Relaxed structures: MgTl

One point defect at a time was put into MgTl: Mg vacancy; Tl interstitial; C interstitial. The perfect cell has 32 atoms. Its lattice was held, and the atoms relaxed.

A neutral Mg vacancy in MgTl (Pm-3m), 32-atom cell, relaxed in PBEsol (VASP):
{"group": "Fm-3m", "cell": {"a": 14.459}, "sites": [["Mg", "4b", 0, 0, 0.5], ["Mg", "8c", 0.25, 0.25, 0.25], ["Mg", "24d", 0, 0.25, 0.25], ["Mg", "24e", 0, 0, 0.2535], ["Tl", "32f", 0.1201, 0.1201, 0.1201], ["Tl", "32f", 0.1264, 0.1264, 0.3736]]}

A neutral Tl interstitial in MgTl (Pm-3m), 32-atom cell, relaxed in PBEsol (VASP):
{"group": "Fmm2", "cell": {"a": 14.459, "b": 14.459, "c": 14.459}, "sites": [["Mg", "8c", 0, 0.1158, 0.8763], ["Mg", "8c", 0, 0.1215, 0.6227], ["Mg", "8c", 0, 0.1434, 0.3781], ["Mg", "8c", 0, 0.1614, 0.159], ["Mg", "16e", 0.2258, 0.1395, 0.3714], ["Mg", "16e", 0.2393, 0.1182, 0.1246], ["Tl", "4a", 0, 0, 0.0602], ["Tl", "8d", 0.1147, 0, 0.2573], ["Tl", "8d", 0.1155, 0, 0.4963], ["Tl", "8d", 0.1299, 0, 0.7438], ["Tl", "8d", 0.1704, 0, 0.9613], ["Tl", "16e", 0.1224, 0.2399, 0.0058], ["Tl", "16e", 0.133, 0.2282, 0.7514]]}

A neutral C interstitial in MgTl (Pm-3m), 32-atom cell, relaxed in PBEsol (VASP):
{"group": "Fmm2", "cell": {"a": 14.459, "b": 14.459, "c": 14.459}, "sites": [["C", "4a", 0, 0, 0.002], ["Mg", "8c", 0, 0.1085, 0.8935], ["Mg", "8c", 0, 0.1085, 0.1104], ["Mg", "8c", 0, 0.1262, 0.6281], ["Mg", "8c", 0, 0.1263, 0.3757], ["Mg", "16e", 0.2447, 0.1309, 0.6328], ["Mg", "16e", 0.2447, 0.131, 0.3709], ["Tl", "8d", 0.1176, 0, 0.5018], ["Tl", "8d", 0.1256, 0, 0.7541], ["Tl", "8d", 0.1256, 0, 0.2497], ["Tl", "8d", 0.1624, 0, 0.0019], ["Tl", "16e", 0.1172, 0.25, 0.7519], ["Tl", "16e", 0.1256, 0.2478, 0.0019]]}
